GaScO3 (Cmcm)

GaScO3 was built from GaAlO3 (Cmcm; itself made from Ga2O3 by substitution) by replacing Al by Sc.

Structure relaxed by PBEsol in the program VASP. Also run on that structure: the hybrid HSE06 (VASP) and r2SCAN (VASP). Relaxed separately: the machine-learned potential SevenNet-0.

Computing times, on virtual CPUs of a shared Intel Xeon server
Method | k-points | One run
PBEsol (VASP) | 9×9×3 | 55 s on 4 CPUs
r2SCAN (VASP) | 9×9×3 | 3.3 min on 2 CPUs
HSE06 (VASP) | 5×5×2 | 16 min on 16 CPUs
SevenNet-0 | n/a | under 1 s on 1 CPU
One run is the wall time to compute the 10-atom cell from scratch, at fixed geometry with those k-points, plus any analysis of its bands, orbitals and charges, which differs between methods.

The crystal is orthorhombic (Cmcm). Its primitive cell in POSCAR format:
GaScO3
1.0
1.4679 -4.7582 0
1.4679 4.7582 0
0 0 6.9273
O Sc Ga
6 2 2
Direct
0.3594 0.6406 0.4382
0.6406 0.3594 0.5618
0.6406 0.3594 0.9382
0.3594 0.6406 0.0618
0.0892 0.9108 0.25
0.9108 0.0892 0.75
0.2542 0.7458 0.75
0.7458 0.2542 0.25
0 0 0
0 0 0.5

Sc has 8 O at 2.09 to 2.38 Å; Ga has 6 O at 1.93 to 2.03 Å.

Band gap (eV): PBEsol gives 3.21, HSE06 gives 5.05, r2SCAN gives 3.78
Formation energy (eV/atom): PBEsol gives −2.742, SevenNet-0 gives −2.623
Volume per atom (Å³): PBEsol gives 9.68, SevenNet-0 gives 10.03
Bulk modulus (GPa): SevenNet-0 gives 195
Harmonic-mean electron mass (m_e): r2SCAN gives 1.243
Harmonic-mean hole mass (m_e): r2SCAN gives 1.29

In PBEsol the gap is indirect; the valence edge is mainly O p; the conduction edge is mainly Sc d.

At 0 K, SevenNet-0 finds no imaginary vibration in a supercell of 80 atoms.